Relaxed structures: In3PAsSb

Films of In3PAsSb with (010) faces were cut to different thicknesses. Each has the bulk's composition, and bare surfaces. Indices refer to the conventional cell of the ordered crystal (Imm2). On the tetragonal axes of the simpler crystal in which P and As aren't told apart, (010) is of the type {100}. The in-plane lattice was held at the bulk's, and all atoms relaxed.

The (010) surface of In3PAsSb (Imm2), 4.4 Å film, relaxed in r2SCAN (VASP):
12
Lattice="18.4888 0 0 0 4.3872 0 0 0 15.2157" pbc="T T F"
Sb 8.203 0 5.428
As 1.414 0 6.254
In 9.151 2.194 6.863
In 5.927 0 7.047
In 2.693 2.194 6.956
P 14.212 0 7.27
P 4.967 2.194 7.946
In 15.172 2.194 8.168
In 11.938 0 8.26
In 18.396 0 8.353
As 10.658 2.194 8.962
Sb 17.447 2.194 9.787

The (010) surface of In3PAsSb (Imm2), 4.4 Å film, relaxed in PBE (VASP):
12
Lattice="18.7062 0 0 0 4.4382 0 0 0 15.2157" pbc="T T F"
Sb 8.272 0 5.423
As 1.448 0 6.246
In 9.259 2.219 6.853
In 2.744 2.219 6.971
In 5.99 0 7.087
P 14.377 0 7.202
P 5.024 2.219 8.014
In 15.343 2.219 8.128
In 12.097 0 8.244
In 18.612 0 8.362
As 10.801 2.219 8.969
Sb 17.625 2.219 9.793

The (010) surface of In3PAsSb (Imm2), 6.6 Å film, relaxed in r2SCAN (VASP):
18
Lattice="18.4888 0 0 0 4.3872 0 0 0 17.4314" pbc="T T F"
Sb 7.586 0 6.116
As 1.694 0 6.308
P 13.735 0 6.408
In 9.081 2.194 6.91
In 14.981 2.194 6.891
In 3.001 2.194 6.951
In 0.479 0 8.716
In 6.317 0 8.716
In 12.55 0 8.716
P 4.856 2.194 8.716
As 11.005 2.194 8.716
Sb 17.17 2.194 8.716
In 3.001 2.194 10.481
In 9.081 2.194 10.522
In 14.981 2.194 10.541
P 13.735 0 11.023
As 1.694 0 11.124
Sb 7.586 0 11.315

The (010) surface of In3PAsSb (Imm2), 6.6 Å film, relaxed in PBE (VASP):
18
Lattice="18.7062 0 0 0 4.4382 0 0 0 17.4314" pbc="T T F"
Sb 7.673 0 6.089
As 1.71 0 6.278
P 13.895 0 6.381
In 3.036 2.219 6.939
In 9.183 2.219 6.891
In 15.155 2.219 6.876
In 0.489 0 8.716
In 6.394 0 8.716
In 12.712 0 8.716
P 4.915 2.219 8.716
As 11.138 2.219 8.716
Sb 17.375 2.219 8.716
In 3.036 2.219 10.493
In 9.183 2.219 10.54
In 15.155 2.219 10.556
P 13.895 0 11.05
As 1.71 0 11.153
Sb 7.673 0 11.343

The (010) surface of In3PAsSb (Imm2), 8.9 Å film, relaxed in r2SCAN (VASP):
24
Lattice="18.4888 0 0 0 4.3872 0 0 0 19.6471" pbc="T T F"
As 1.856 0 6.208
Sb 7.639 0 6.223
P 13.558 0 6.385
In 14.789 2.194 6.886
In 3.023 2.194 7.095
In 9.034 2.194 7.21
In 0.307 0 8.359
Sb 17.054 2.194 8.541
In 6.225 0 8.697
In 12.449 0 8.692
P 4.804 2.194 8.892
As 10.952 2.194 8.975
As 1.708 0 10.672
P 14.048 0 10.755
In 3.204 2.194 10.956
In 15.469 2.194 10.95
Sb 7.81 0 11.106
In 9.551 2.194 11.288
In 18.278 0 12.437
In 12.267 0 12.552
In 5.544 0 12.761
P 4.314 2.194 13.262
As 11.1 2.194 13.439
Sb 16.883 2.194 13.424

The (010) surface of In3PAsSb (Imm2), 8.9 Å film, relaxed in PBE (VASP):
24
Lattice="18.7062 0 0 0 4.4382 0 0 0 19.6471" pbc="T T F"
As 1.868 0 6.167
Sb 7.729 0 6.183
P 13.726 0 6.348
In 14.971 2.219 6.857
In 3.051 2.219 7.074
In 9.138 2.219 7.184
In 0.305 0 8.345
Sb 17.254 2.219 8.54
In 6.293 0 8.677
In 12.605 0 8.679
P 4.859 2.219 8.879
As 11.085 2.219 8.966
As 1.732 0 10.681
P 14.212 0 10.768
In 3.252 2.219 10.968
In 15.646 2.219 10.97
Sb 7.901 0 11.108
In 9.658 2.219 11.302
In 18.491 0 12.463
In 12.404 0 12.573
In 5.618 0 12.79
P 4.373 2.219 13.299
As 11.221 2.219 13.481
Sb 17.082 2.219 13.464
